Relaxed structures: TaWS4

In a sheet of TaWS4, one Ta atom in 6 was replaced by V, Nb or La. All runs used one cell of 36 atoms, in which the atoms and the in-plane lattice relaxed.

V substituting for Ta in a sheet of TaWS4, 1 in 6, relaxed in PBEsol:
36
Lattice="-5.5881 9.6516 0 -5.5881 -9.6516 0 0 0 16.1472" pbc="T T F"
S -4.629 -6.436 6.533
S -7.467 -4.84 6.51
S -4.62 -3.209 6.536
S -7.484 -1.607 6.51
S -1.847 -1.541 6.548
S -4.63 0 6.533
S -1.847 1.541 6.548
S -7.484 1.607 6.51
S -4.62 3.209 6.536
S -7.467 4.84 6.51
S -4.629 6.436 6.533
S -10.297 0 6.574
Ta -6.532 -6.46 8.074
W -3.706 -4.819 8.074
Ta -6.538 -3.219 8.074
W -9.317 -1.6 8.074
W -3.694 -1.596 8.074
Ta -6.542 0 8.074
V -0.957 0 8.074
W -9.317 1.6 8.074
W -3.694 1.596 8.074
Ta -6.538 3.219 8.074
W -3.706 4.819 8.074
Ta -6.532 6.46 8.074
S -4.629 -6.436 9.615
S -7.467 -4.84 9.637
S -4.62 -3.209 9.612
S -7.484 -1.607 9.637
S -1.847 -1.541 9.599
S -10.297 0 9.573
S -4.63 0 9.614
S -1.847 1.541 9.599
S -7.484 1.607 9.637
S -4.62 3.209 9.612
S -7.467 4.84 9.637
S -4.629 6.436 9.615

V substituting for Ta in a sheet of TaWS4, 1 in 6, relaxed in r2SCAN:
36
Lattice="-5.6544 9.7637 0 -5.6544 -9.7637 0 0 0 16.1472" pbc="T T F"
S -4.686 -6.514 6.544
S -7.555 -4.894 6.515
S -4.677 -3.249 6.545
S -7.568 -1.625 6.514
S -4.683 0 6.544
S -7.568 1.625 6.514
S -4.677 3.249 6.545
S -7.555 4.894 6.515
S -4.686 6.514 6.544
S -1.872 -1.565 6.553
S -10.41 0 6.583
S -1.872 1.565 6.553
Ta -6.619 -6.532 8.074
W -3.746 -4.876 8.074
Ta -6.622 -3.257 8.074
W -9.417 -1.618 8.074
W -3.736 -1.62 8.074
Ta -6.625 0 8.074
V -0.976 0 8.074
W -9.417 1.618 8.074
W -3.736 1.62 8.074
Ta -6.622 3.257 8.074
W -3.746 4.876 8.074
Ta -6.619 6.532 8.074
S -4.686 -6.514 9.603
S -7.555 -4.894 9.633
S -4.677 -3.249 9.603
S -7.568 -1.625 9.633
S -1.872 -1.565 9.595
S -10.41 0 9.565
S -4.683 0 9.603
S -7.568 1.625 9.633
S -1.872 1.565 9.595
S -4.677 3.249 9.603
S -7.555 4.894 9.633
S -4.686 6.514 9.603

Nb substituting for Ta in a sheet of TaWS4, 1 in 6, relaxed in PBEsol:
36
Lattice="-5.6126 9.6967 0 -5.6126 -9.6967 0 0 0 16.1472" pbc="T T F"
S -4.651 -6.467 6.539
S -7.506 -4.848 6.513
S -4.65 -3.235 6.537
S -7.505 -1.616 6.513
S -1.896 -1.62 6.512
S -10.256 0 6.534
S -4.646 0 6.541
S -7.505 1.616 6.513
S -1.896 1.62 6.512
S -4.65 3.235 6.537
S -7.506 4.848 6.513
S -4.651 6.467 6.539
Ta -6.568 -6.469 8.074
W -3.726 -4.849 8.074
Ta -6.566 -3.233 8.074
W -9.342 -1.612 8.074
W -3.722 -1.619 8.074
Ta -6.567 0 8.074
Nb -0.95 0 8.074
W -9.342 1.612 8.074
W -3.722 1.619 8.074
Ta -6.566 3.233 8.074
W -3.726 4.849 8.074
Ta -6.568 6.469 8.074
S -4.651 -6.467 9.608
S -7.506 -4.848 9.634
S -4.65 -3.235 9.61
S -7.505 -1.616 9.634
S -1.896 -1.62 9.636
S -10.256 0 9.613
S -4.646 0 9.606
S -7.505 1.616 9.634
S -1.896 1.62 9.636
S -4.65 3.235 9.61
S -7.506 4.848 9.634
S -4.651 6.467 9.608

Nb substituting for Ta in a sheet of TaWS4, 1 in 6, relaxed in r2SCAN:
36
Lattice="-5.6775 9.8081 0 -5.6775 -9.8081 0 0 0 16.1472" pbc="T T F"
S -4.706 -6.542 6.549
S -7.59 -4.903 6.518
S -4.705 -3.274 6.547
S -7.588 -1.634 6.518
S -1.918 -1.641 6.515
S -10.372 0 6.543
S -7.588 1.634 6.518
S -1.918 1.641 6.515
S -4.705 3.274 6.547
S -7.59 4.903 6.518
S -4.706 6.542 6.549
S -4.7 0 6.551
Ta -6.653 -6.544 8.074
W -3.763 -4.906 8.074
Ta -6.649 -3.269 8.074
W -9.444 -1.63 8.074
W -3.761 -1.64 8.074
Ta -6.648 0 8.074
Nb -0.966 0 8.074
W -9.444 1.63 8.074
W -3.761 1.64 8.074
Ta -6.649 3.269 8.074
W -3.763 4.906 8.074
Ta -6.653 6.544 8.074
S -4.706 -6.542 9.598
S -7.59 -4.903 9.629
S -4.705 -3.274 9.6
S -7.588 -1.634 9.629
S -1.918 -1.641 9.632
S -10.372 0 9.604
S -4.7 0 9.596
S -7.588 1.634 9.629
S -1.918 1.641 9.632
S -4.705 3.274 9.6
S -7.59 4.903 9.629
S -4.706 6.542 9.598

La substituting for Ta in a sheet of TaWS4, 1 in 6, relaxed in PBEsol:
36
Lattice="-5.7146 9.8701 0 -5.7146 -9.8701 0 0 0 16.1472" pbc="T T F"
S -7.725 -4.835 6.501
S -4.796 -3.433 6.508
S -2.116 -1.938 6.486
S -7.506 -1.633 6.501
S -10.098 0 6.507
S -7.506 1.633 6.501
S -2.116 1.938 6.486
S -4.796 3.433 6.508
S -7.725 4.835 6.501
S -4.78 -6.71 6.574
S -4.578 0 6.597
S -4.78 6.71 6.574
Ta -6.779 -6.417 8.074
W -3.858 -5.024 8.074
Ta -6.664 -3.297 8.074
W -3.918 -1.849 8.074
W -9.313 -1.641 8.074
Ta -6.596 0 8.074
La -0.965 0 8.074
W -9.313 1.641 8.074
W -3.918 1.849 8.074
Ta -6.664 3.297 8.074
W -3.858 5.024 8.074
Ta -6.779 6.417 8.074
S -4.578 0 9.55
S -4.78 -6.71 9.573
S -7.725 -4.835 9.646
S -4.796 -3.433 9.639
S -7.506 -1.633 9.646
S -10.098 0 9.64
S -7.506 1.633 9.646
S -4.796 3.433 9.639
S -7.725 4.835 9.646
S -4.78 6.71 9.573
S -2.116 -1.938 9.661
S -2.116 1.938 9.661

La substituting for Ta in a sheet of TaWS4, 1 in 6, relaxed in r2SCAN:
36
Lattice="-5.7835 9.9866 0 -5.7835 -9.9866 0 0 0 16.1472" pbc="T T F"
S -7.816 -4.892 6.509
S -4.856 -3.473 6.515
S -2.142 -1.963 6.49
S -7.594 -1.653 6.508
S -10.22 0 6.509
S -7.594 1.653 6.508
S -2.142 1.963 6.49
S -4.856 3.473 6.515
S -7.816 4.892 6.509
S -4.832 -6.788 6.579
S -4.642 0 6.599
S -4.832 6.788 6.579
Ta -6.868 -6.488 8.074
W -3.906 -5.082 8.074
Ta -6.743 -3.334 8.074
W -3.966 -1.881 8.074
W -9.419 -1.656 8.074
Ta -6.679 0 8.074
La -0.976 0 8.074
W -9.419 1.656 8.074
W -3.966 1.881 8.074
Ta -6.743 3.334 8.074
W -3.906 5.082 8.074
Ta -6.868 6.488 8.074
S -4.642 0 9.548
S -4.832 -6.788 9.568
S -7.816 -4.892 9.639
S -4.856 -3.473 9.632
S -7.594 -1.653 9.639
S -10.22 0 9.638
S -7.594 1.653 9.639
S -4.856 3.473 9.632
S -7.816 4.892 9.639
S -4.832 6.788 9.568
S -2.142 -1.963 9.657
S -2.142 1.963 9.657
